Relaxed structures: GaAl5N6

The amount of C in GaAl5N6 was varied, by putting it in place of one N atom (site 5 of 6) in cells of 36 and 12 atoms. In each cell the atoms and the lattice relaxed.

C substituting for N (site 5 of 6) in GaAl5N6 (P3m1), 5.56% C, spin-polarized, relaxed in r2SCAN (VASP):
{"group": "P31m", "cell": {"a": 5.41, "c": 15.143}, "sites": [["Al", "1a", 0, 0, 0.1679], ["Al", "1a", 0, 0, 0.4983], ["Al", "2b", "1/3", "2/3", 0.1708], ["Al", "2b", "1/3", "2/3", 0.4977], ["Al", "3c", 0, 0.3324, 0.3339], ["Al", "3c", 0, 0.334, 0.6618], ["Al", "3c", 0, 0.341, 0.0058], ["C", "1a", 0, 0, 0.9616], ["Ga", "1a", 0, 0, 0.8328], ["Ga", "2b", "1/3", "2/3", 0.8327], ["N", "1a", 0, 0, 0.2938], ["N", "1a", 0, 0, 0.6235], ["N", "2b", "1/3", "2/3", 0.2955], ["N", "2b", "1/3", "2/3", 0.6228], ["N", "2b", "1/3", "2/3", 0.9641], ["N", "3c", 0, 0.3328, 0.459], ["N", "3c", 0, 0.3357, 0.7868], ["N", "3c", 0, 0.3367, 0.1311]]}

C substituting for N (site 5 of 6) in GaAl5N6 (P3m1), 5.56% C, spin-polarized, relaxed in PBEsol (VASP):
{"group": "P31m", "cell": {"a": 5.418, "c": 15.163}, "sites": [["Al", "1a", 0, 0, 0.1674], ["Al", "1a", 0, 0, 0.4983], ["Al", "2b", "1/3", "2/3", 0.1707], ["Al", "2b", "1/3", "2/3", 0.4976], ["Al", "3c", 0, 0.3323, 0.3337], ["Al", "3c", 0, 0.334, 0.6619], ["Al", "3c", 0, 0.3398, 0.0055], ["C", "1a", 0, 0, 0.9616], ["Ga", "1a", 0, 0, 0.8336], ["Ga", "2b", "1/3", "2/3", 0.8332], ["N", "1a", 0, 0, 0.2936], ["N", "1a", 0, 0, 0.6237], ["N", "2b", "1/3", "2/3", 0.2956], ["N", "2b", "1/3", "2/3", 0.6229], ["N", "2b", "1/3", "2/3", 0.9634], ["N", "3c", 0, 0.3327, 0.459], ["N", "3c", 0, 0.3358, 0.7873], ["N", "3c", 0, 0.337, 0.131]]}

C substituting for N (site 5 of 6) in GaAl5N6 (P3m1), 16.7% C, spin-polarized, relaxed in r2SCAN (VASP):
12
Lattice="1.5604 -2.7027 0 -3.1208 0 0 0 0 -15.4071" pbc="T T T"
Al 0 -1.802 -15.211
N 0 -1.802 -13.321
Al 0 0 -12.717
N 0 0 -10.833
Al 0 -1.802 -10.227
N 0 -1.802 -8.343
Al 0 0 -7.737
N 0 0 -5.853
Al 0 -1.802 -5.249
N 0 -1.802 -3.365
Ga 0 0 -2.64
C 0 0 -0.645

C substituting for N (site 5 of 6) in GaAl5N6 (P3m1), 16.7% C, spin-polarized, relaxed in PBEsol (VASP):
12
Lattice="1.562 -2.7054 0 -3.1239 0 0 0 0 -15.4351" pbc="T T T"
Al 0 -1.804 -15.242
N 0 -1.804 -13.349
Al 0 0 -12.744
N 0 0 -10.854
Al 0 -1.804 -10.246
N 0 -1.804 -8.357
Al 0 0 -7.748
N 0 0 -5.859
Al 0 -1.804 -5.253
N 0 -1.804 -3.363
Ga 0 0 -2.644
C 0 0 -0.657
